Relaxed structures: In4GaSb5

In In4GaSb5, every Sb atom was replaced by P, As or Bi. Each began in the structure of In4GaSb5, and the atoms and the lattice relaxed within its symmetry.

In4GaSb5 (I-4m2), relaxed in PBE (our DFT code):
{"group": "I-4m2", "cell": {"a": 4.638, "c": 32.71}, "sites": [["Ga", "2a", 0, 0, 0], ["In", "4e", 0, 0, 0.1988], ["In", "4e", 0, 0, 0.4036], ["Sb", "2d", 0, 0.5, 0.75], ["Sb", "4f", 0, 0.5, 0.1476], ["Sb", "4f", 0, 0.5, 0.545]]}

In4GaSb5 (I-4m2), relaxed in LDA (CP2K):
{"group": "I-4m2", "cell": {"a": 4.518, "c": 31.873}, "sites": [["Ga", "2a", 0, 0, 0], ["In", "4e", 0, 0, 0.1988], ["In", "4e", 0, 0, 0.4037], ["Sb", "2d", 0, 0.5, 0.75], ["Sb", "4f", 0, 0.5, 0.1475], ["Sb", "4f", 0, 0.5, 0.5449]]}

In4GaP5 (I-4m2), relaxed in LDA (CP2K):
{"group": "I-4m2", "cell": {"a": 4.065, "c": 28.828}, "sites": [["Ga", "2a", 0, 0, 0], ["In", "4e", 0, 0, 0.1985], ["In", "4e", 0, 0, 0.4044], ["P", "2d", 0, 0.5, 0.75], ["P", "4f", 0, 0.5, 0.147], ["P", "4f", 0, 0.5, 0.5437]]}

In4GaAs5 (I-4m2), relaxed in LDA (CP2K):
{"group": "I-4m2", "cell": {"a": 4.217, "c": 29.82}, "sites": [["As", "2d", 0, 0.5, 0.75], ["As", "4f", 0, 0.5, 0.1472], ["As", "4f", 0, 0.5, 0.5442], ["Ga", "2a", 0, 0, 0], ["In", "4e", 0, 0, 0.1986], ["In", "4e", 0, 0, 0.4042]]}

In4GaBi5 (I-4m2), relaxed in LDA (CP2K):
{"group": "I-4m2", "cell": {"a": 4.653, "c": 32.701}, "sites": [["Bi", "2d", 0, 0.5, 0.75], ["Bi", "4f", 0, 0.5, 0.1476], ["Bi", "4f", 0, 0.5, 0.5451], ["Ga", "2a", 0, 0, 0], ["In", "4e", 0, 0, 0.1988], ["In", "4e", 0, 0, 0.4036]]}

In4GaBi5 (I-4m2), held on the lattice of In4GaSb5, relaxed in PBE (our DFT code):
{"group": "I-4m2", "cell": {"a": 4.649, "c": 32.588}, "sites": [["Bi", "2d", 0, 0.5, 0.75], ["Bi", "4f", 0, 0.5, 0.1474], ["Bi", "4f", 0, 0.5, 0.5447], ["Ga", "2a", 0, 0, 0], ["In", "4e", 0, 0, 0.1987], ["In", "4e", 0, 0, 0.4038]]}

In4GaBi5 (I-4m2), held on the lattice of In4GaSb5, relaxed in LDA (CP2K):
{"group": "I-4m2", "cell": {"a": 4.529, "c": 31.746}, "sites": [["Bi", "2d", 0, 0.5, 0.75], ["Bi", "4f", 0, 0.5, 0.1474], ["Bi", "4f", 0, 0.5, 0.5448], ["Ga", "2a", 0, 0, 0], ["In", "4e", 0, 0, 0.1987], ["In", "4e", 0, 0, 0.4038]]}
